Relaxed structures: YCuPb

Films of YCuPb with (10-10) faces were cut to different thicknesses. Each has the bulk's composition, and bare surfaces. The in-plane lattice was held at the bulk's, and all atoms relaxed.

YCuPb (P63mc), relaxed in r2SCAN:
{"group": "P6_3mc", "cell": {"a": 4.578, "c": 7.403}, "sites": [["Cu", "2b", "1/3", "2/3", 0.1722], ["Pb", "2b", "1/3", "2/3", 0.7704], ["Y", "2a", 0, 0, 0.0005]]}

YCuPb (P63mc), relaxed in PBEsol:
{"group": "P6_3mc", "cell": {"a": 4.547, "c": 7.273}, "sites": [["Cu", "2b", "1/3", "2/3", 0.1745], ["Pb", "2b", "1/3", "2/3", 0.769], ["Y", "2a", 0, 0, 0.4995]]}

The (10-10) surface of YCuPb (P63mc), 3.9 Å film, relaxed in r2SCAN:
6
Lattice="4.5784 0 0 0 7.4035 0 0 0 15.6256" pbc="T T F"
Pb 0 5.215 6.408
Cu 0 2.565 6.834
Y 2.289 0.046 7.377
Y 2.289 3.748 8.249
Cu 0 6.266 8.792
Pb 0 1.513 9.217

The (10-10) surface of YCuPb (P63mc), 3.9 Å film, relaxed in PBEsol:
6
Lattice="4.5473 0 0 0 7.2732 0 0 0 15.6256" pbc="T T F"
Pb 0 5.123 6.339
Cu 0 2.478 6.869
Y 2.274 0.086 7.411
Y 2.274 3.722 8.215
Cu 0 6.115 8.756
Pb 0 1.487 9.287

The (10-10) surface of YCuPb (P63mc), 7.9 Å film, relaxed in r2SCAN:
12
Lattice="4.5784 0 0 0 7.4035 0 0 0 19.5641" pbc="T T F"
Pb 0 5.429 6.304
Cu 0 2.745 6.584
Y 2.289 7.264 7.703
Y 2.289 3.762 7.899
Pb 0 1.609 9.01
Cu 0 5.946 9.07
Cu 2.289 2.244 10.494
Pb 2.289 5.31 10.555
Y 0 0.06 11.665
Y 0 3.562 11.861
Cu 2.289 6.447 12.98
Pb 2.289 1.727 13.26

The (10-10) surface of YCuPb (P63mc), 7.9 Å film, relaxed in PBEsol:
12
Lattice="4.5473 0 0 0 7.2732 0 0 0 19.5641" pbc="T T F"
Pb 0 5.338 6.309
Cu 0 2.632 6.599
Y 2.274 7.18 7.71
Y 2.274 3.68 7.877
Pb 0 1.598 9.063
Cu 0 5.856 9.063
Cu 2.274 2.219 10.501
Pb 2.274 5.235 10.501
Y 0 0.043 11.687
Y 0 3.543 11.854
Cu 2.274 6.268 12.965
Pb 2.274 1.701 13.255

The (10-10) surface of YCuPb (P63mc), 11.8 Å film, relaxed in r2SCAN:
18
Lattice="4.5784 0 0 0 7.4035 0 0 0 23.5025" pbc="T T F"
Pb 0 5.441 6.276
Cu 0 2.739 6.63
Y 2.289 7.294 7.658
Y 2.289 3.808 7.875
Pb 0 1.567 9.054
Cu 0 6.003 9.056
Cu 2.289 2.361 10.397
Pb 2.289 5.421 10.475
Y 0 3.647 11.711
Y 0 7.349 11.791
Pb 2.289 1.719 13.028
Cu 2.289 6.063 13.106
Cu 0 2.301 14.447
Pb 0 5.268 14.449
Y 2.289 0.106 15.628
Y 2.289 3.592 15.845
Cu 0 6.441 16.873
Pb 0 1.739 17.226

The (10-10) surface of YCuPb (P63mc), 11.8 Å film, relaxed in PBEsol:
18
Lattice="4.5473 0 0 0 7.2732 0 0 0 23.5025" pbc="T T F"
Pb 0 5.353 6.305
Cu 0 2.647 6.65
Y 2.274 7.203 7.677
Y 2.274 3.73 7.887
Pb 0 1.546 9.095
Cu 0 5.89 9.066
Cu 2.274 2.303 10.408
Pb 2.274 5.345 10.467
Y 0 3.591 11.7
Y 0 7.227 11.802
Pb 2.274 1.708 13.036
Cu 2.274 5.94 13.094
Cu 0 2.253 14.437
Pb 0 5.183 14.407
Y 2.274 0.094 15.615
Y 2.274 3.566 15.826
Cu 0 6.283 16.852
Pb 0 1.716 17.198

The (10-10) surface of YCuPb (P63mc), 15.8 Å film, relaxed in r2SCAN:
24
Lattice="4.5784 0 0 0 7.4035 0 0 0 27.4409" pbc="T T F"
Pb 0 5.445 6.27
Cu 0 2.75 6.615
Y 2.289 7.294 7.645
Y 2.289 3.813 7.873
Pb 0 1.577 9.034
Cu 0 6.007 9.045
Cu 2.289 2.349 10.413
Pb 2.289 5.43 10.468
Y 0 3.663 11.694
Y 0 7.376 11.745
Pb 2.289 1.673 13.067
Cu 2.289 6.133 13.094
Cu 0 2.431 14.347
Pb 0 5.375 14.374
Y 2.289 3.675 15.696
Y 2.289 7.364 15.746
Pb 0 1.728 16.973
Cu 0 6.051 17.028
Cu 2.289 2.306 18.396
Pb 2.289 5.279 18.407
Y 0 0.111 19.568
Y 0 3.592 19.796
Cu 2.289 6.451 20.826
Pb 2.289 1.743 21.171

The (10-10) surface of YCuPb (P63mc), 15.8 Å film, relaxed in PBEsol:
24
Lattice="4.5473 0 0 0 7.2732 0 0 0 27.4409" pbc="T T F"
Pb 0 5.36 6.312
Cu 0 2.662 6.652
Y 2.274 7.2 7.687
Y 2.274 3.738 7.897
Pb 0 1.56 9.088
Cu 0 5.892 9.07
Cu 2.274 2.302 10.434
Pb 2.274 5.344 10.477
Y 0 3.607 11.713
Y 0 7.249 11.765
Pb 2.274 1.654 13.07
Cu 2.274 6 13.094
Cu 0 2.363 14.347
Pb 0 5.29 14.371
Y 2.274 3.612 15.676
Y 2.274 7.244 15.728
Pb 0 1.708 16.964
Cu 0 5.938 17.007
Cu 2.274 2.255 18.371
Pb 2.274 5.197 18.353
Y 0 0.101 19.544
Y 0 3.563 19.754
Cu 2.274 6.299 20.789
Pb 2.274 1.723 21.129
